Relaxed structures: Mg4CuPdGe2

A uniaxial stress strained Mg4CuPdGe2 along [1-100]. Positive strain is tensile. The atoms and the rest of the lattice relaxed, so that the only stress is the imposed one.

Mg4CuPdGe2 (P-6m2), relaxed in BEEF-vdW (VASP):
{"group": "P-6m2", "cell": {"a": 4.435, "c": 8.715}, "sites": [["Cu", "1d", "1/3", "2/3", 0.5], ["Ge", "1e", "2/3", "1/3", 0], ["Ge", "1f", "2/3", "1/3", 0.5], ["Mg", "2g", 0, 0, 0.3315], ["Mg", "2h", "1/3", "2/3", 0.1663], ["Pd", "1a", 0, 0, 0]]}

Mg4CuPdGe2 (P-6m2), -1% uniaxial strain along [1-100], relaxed in r2SCAN (VASP):
{"group": "Amm2", "cell": {"a": 8.706, "b": 4.361, "c": 7.43}, "sites": [["Cu", "2b", 0.5, 0, 0.3312], ["Ge", "2a", 0, 0, 0.6669], ["Ge", "2b", 0.5, 0, 0.6663], ["Mg", "4c", 0.1635, 0, 0.3345], ["Mg", "4c", 0.3328, 0, 0.999], ["Pd", "2a", 0, 0, 0.002]]}

Mg4CuPdGe2 (P-6m2), -1% uniaxial strain along [1-100], relaxed in PBEsol (VASP):
{"group": "Amm2", "cell": {"a": 8.641, "b": 4.365, "c": 7.437}, "sites": [["Cu", "2b", 0.5, 0, 0.3311], ["Ge", "2a", 0, 0, 0.6672], ["Ge", "2b", 0.5, 0, 0.6658], ["Mg", "4c", 0.1653, 0, 0.3346], ["Mg", "4c", 0.3317, 0, 0.9989], ["Pd", "2a", 0, 0, 0.0022]]}

Mg4CuPdGe2 (P-6m2), -1% uniaxial strain along [1-100], relaxed in BEEF-vdW (VASP):
{"group": "Amm2", "cell": {"a": 8.728, "b": 4.463, "c": 7.606}, "sites": [["Cu", "2b", 0.5, 0, 0.3308], ["Ge", "2a", 0, 0, 0.6674], ["Ge", "2b", 0.5, 0, 0.6658], ["Mg", "4c", 0.1661, 0, 0.3347], ["Mg", "4c", 0.3316, 0, 0.9989], ["Pd", "2a", 0, 0, 0.0023]]}

Mg4CuPdGe2 (P-6m2), +1% uniaxial strain along [1-100], relaxed in r2SCAN (VASP):
{"group": "Amm2", "cell": {"a": 8.679, "b": 4.306, "c": 7.58}, "sites": [["Cu", "2b", 0.5, 0, 0.6649], ["Ge", "2a", 0, 0, 0.3334], ["Ge", "2b", 0.5, 0, 0.3333], ["Mg", "4c", 0.1637, 0, 0.6676], ["Mg", "4c", 0.3324, 0, 0.9991], ["Pd", "2a", 0, 0, 0.0017]]}

Mg4CuPdGe2 (P-6m2), +1% uniaxial strain along [1-100], relaxed in PBEsol (VASP):
{"group": "Amm2", "cell": {"a": 8.61, "b": 4.31, "c": 7.588}, "sites": [["Cu", "2b", 0.5, 0, 0.6644], ["Ge", "2a", 0, 0, 0.3339], ["Ge", "2b", 0.5, 0, 0.3326], ["Mg", "4c", 0.1655, 0, 0.6679], ["Mg", "4c", 0.3314, 0, 0.999], ["Pd", "2a", 0, 0, 0.0022]]}

Mg4CuPdGe2 (P-6m2), +1% uniaxial strain along [1-100], relaxed in BEEF-vdW (VASP):
{"group": "Amm2", "cell": {"a": 8.705, "b": 4.406, "c": 7.759}, "sites": [["Cu", "2b", 0.5, 0, 0.664], ["Ge", "2a", 0, 0, 0.3338], ["Ge", "2b", 0.5, 0, 0.3327], ["Mg", "4c", 0.1664, 0, 0.6679], ["Mg", "4c", 0.3313, 0, 0.999], ["Pd", "2a", 0, 0, 0.0022]]}

Mg4CuPdGe2 (P-6m2), +2% uniaxial strain along [1-100], relaxed in r2SCAN (VASP):
{"group": "Amm2", "cell": {"a": 8.658, "b": 4.284, "c": 7.655}, "sites": [["Cu", "2b", 0.5, 0, 0.6633], ["Ge", "2a", 0, 0, 0.3335], ["Ge", "2b", 0.5, 0, 0.333], ["Mg", "4c", 0.164, 0, 0.6685], ["Mg", "4c", 0.3323, 0, 0.9981], ["Pd", "2a", 0, 0, 0.0035]]}

Mg4CuPdGe2 (P-6m2), +2% uniaxial strain along [1-100], relaxed in PBEsol (VASP):
{"group": "Amm2", "cell": {"a": 8.592, "b": 4.286, "c": 7.663}, "sites": [["Cu", "2b", 0.5, 0, 0.6625], ["Ge", "2a", 0, 0, 0.3343], ["Ge", "2b", 0.5, 0, 0.332], ["Mg", "4c", 0.1658, 0, 0.6689], ["Mg", "4c", 0.3313, 0, 0.998], ["Pd", "2a", 0, 0, 0.0041]]}

Mg4CuPdGe2 (P-6m2), +2% uniaxial strain along [1-100], relaxed in BEEF-vdW (VASP):
{"group": "Amm2", "cell": {"a": 8.693, "b": 4.377, "c": 7.836}, "sites": [["Cu", "2b", 0.5, 0, 0.6623], ["Ge", "2a", 0, 0, 0.3342], ["Ge", "2b", 0.5, 0, 0.3322], ["Mg", "4c", 0.1665, 0, 0.669], ["Mg", "4c", 0.3312, 0, 0.9978], ["Pd", "2a", 0, 0, 0.0043]]}

Mg4CuPdGe2 (P-6m2), +2% uniaxial strain along [1-100], other dimensions held, relaxed in r2SCAN (VASP):
{"group": "Amm2", "cell": {"a": 8.696, "b": 4.333, "c": 7.655}, "sites": [["Cu", "2b", 0.5, 0, 0.6645], ["Ge", "2a", 0, 0, 0.3334], ["Ge", "2b", 0.5, 0, 0.3333], ["Mg", "4c", 0.1634, 0, 0.6678], ["Mg", "4c", 0.3323, 0, 0.9989], ["Pd", "2a", 0, 0, 0.0021]]}

Mg4CuPdGe2 (P-6m2), +2% uniaxial strain along [1-100], other dimensions held, relaxed in PBEsol (VASP):
{"group": "Amm2", "cell": {"a": 8.626, "b": 4.337, "c": 7.663}, "sites": [["Cu", "2b", 0.5, 0, 0.6637], ["Ge", "2a", 0, 0, 0.3341], ["Ge", "2b", 0.5, 0, 0.3323], ["Mg", "4c", 0.1654, 0, 0.6681], ["Mg", "4c", 0.3313, 0, 0.9988], ["Pd", "2a", 0, 0, 0.0027]]}

Mg4CuPdGe2 (P-6m2), +2% uniaxial strain along [1-100], other dimensions held, relaxed in BEEF-vdW (VASP):
{"group": "Amm2", "cell": {"a": 8.715, "b": 4.435, "c": 7.836}, "sites": [["Cu", "2b", 0.5, 0, 0.6638], ["Ge", "2a", 0, 0, 0.3341], ["Ge", "2b", 0.5, 0, 0.3325], ["Mg", "4c", 0.1664, 0, 0.6682], ["Mg", "4c", 0.3311, 0, 0.9986], ["Pd", "2a", 0, 0, 0.0027]]}
